Relaxed structures: CsTaTe3

In CsTaTe3, one Cs atom in 6 was replaced by Rb, Ba or Tl. All runs used one cell of 30 atoms, in which the atoms and the lattice relaxed.

Rb substituting for Cs in CsTaTe3 (P63/mmc), 1 in 6, relaxed in r2SCAN (VASP) (doubtful: the cells may differ in a second way, such as a distortion that only some of them made, so their differences needn't come from the stated change):
{"group": "R32", "cell": {"a": 14.234, "c": 19.122}, "sites": [["Cs", "6c", 0, 0, 0.3352], ["Cs", "9e", 0, 0.6666, 0.5], ["Rb", "3a", 0, 0, 0], ["Ta", "18f", 0.0003, 0.3197, 0.2499], ["Te", "9d", 0, 0.4992, 0], ["Te", "9e", 0, 0.1774, 0.5], ["Te", "18f", 0.0019, 0.4927, 0.3291], ["Te", "18f", 0.0024, 0.1709, 0.8383]]}

Rb substituting for Cs in CsTaTe3 (P63/mmc), 1 in 6, relaxed in PBEsol (VASP) (doubtful: the cells may differ in a second way, such as a distortion that only some of them made, so their differences needn't come from the stated change):
{"group": "R32", "cell": {"a": 13.772, "c": 18.825}, "sites": [["Cs", "6c", 0, 0, 0.3347], ["Cs", "9e", 0, 0.6658, 0.5], ["Rb", "3a", 0, 0, 0], ["Ta", "18f", 0.0017, 0.3176, 0.2499], ["Te", "9d", 0, 0.5064, 0], ["Te", "9e", 0, 0.1727, 0.5], ["Te", "18f", 0.0015, 0.1655, 0.8404], ["Te", "18f", 0.003, 0.4972, 0.3278]]}

Ba substituting for Cs in CsTaTe3 (P63/mmc), 1 in 6, relaxed in r2SCAN (VASP) (doubtful: the cells may differ in a second way, such as a distortion that only some of them made, so their differences needn't come from the stated change):
{"group": "R32", "cell": {"a": 14.046, "c": 19.198}, "sites": [["Ba", "3a", 0, 0, 0], ["Cs", "6c", 0, 0, 0.3375], ["Cs", "9e", 0, 0.6686, 0.5], ["Ta", "18f", 0.0032, 0.3222, 0.7505], ["Te", "9d", 0, 0.4964, 0], ["Te", "9e", 0, 0.1781, 0.5], ["Te", "18f", 0.007, 0.1688, 0.8355], ["Te", "18f", 0.0103, 0.5011, 0.6719]]}

Ba substituting for Cs in CsTaTe3 (P63/mmc), 1 in 6, relaxed in PBEsol (VASP) (doubtful: the cells may differ in a second way, such as a distortion that only some of them made, so their differences needn't come from the stated change):
{"group": "R32", "cell": {"a": 13.613, "c": 18.856}, "sites": [["Ba", "3a", 0, 0, 0], ["Cs", "6c", 0, 0, 0.3357], ["Cs", "9e", 0, 0.6669, 0.5], ["Ta", "18f", 0.0007, 0.3192, 0.2494], ["Te", "9d", 0, 0.5052, 0], ["Te", "9e", 0, 0.1713, 0.5], ["Te", "18f", 0.0046, 0.1635, 0.8381], ["Te", "18f", 0.0082, 0.5031, 0.672]]}

Tl substituting for Cs in CsTaTe3 (P63/mmc), 1 in 6, relaxed in r2SCAN (VASP) (doubtful: the cells may differ in a second way, such as a distortion that only some of them made, so their differences needn't come from the stated change):
{"group": "R32", "cell": {"a": 14.124, "c": 19.099}, "sites": [["Cs", "6c", 0, 0, 0.3355], ["Cs", "9e", 0, 0.6667, 0.5], ["Ta", "18f", 0.0008, 0.3203, 0.7503], ["Te", "9d", 0, 0.499, 0], ["Te", "9e", 0, 0.1769, 0.5], ["Te", "18f", 0.0032, 0.495, 0.6712], ["Te", "18f", 0.0034, 0.1693, 0.838], ["Tl", "3a", 0, 0, 0]]}

Tl substituting for Cs in CsTaTe3 (P63/mmc), 1 in 6, relaxed in PBEsol (VASP) (doubtful: the cells may differ in a second way, such as a distortion that only some of them made, so their differences needn't come from the stated change):
{"group": "R32", "cell": {"a": 13.625, "c": 18.781}, "sites": [["Cs", "6c", 0, 0, 0.3343], ["Cs", "9e", 0, 0.6653, 0.5], ["Ta", "18f", 0.0028, 0.3191, 0.2496], ["Te", "9d", 0, 0.5081, 0], ["Te", "9e", 0, 0.1701, 0.5], ["Te", "18f", 0.0016, 0.1634, 0.8407], ["Te", "18f", 0.004, 0.4991, 0.6716], ["Tl", "3a", 0, 0, 0]]}
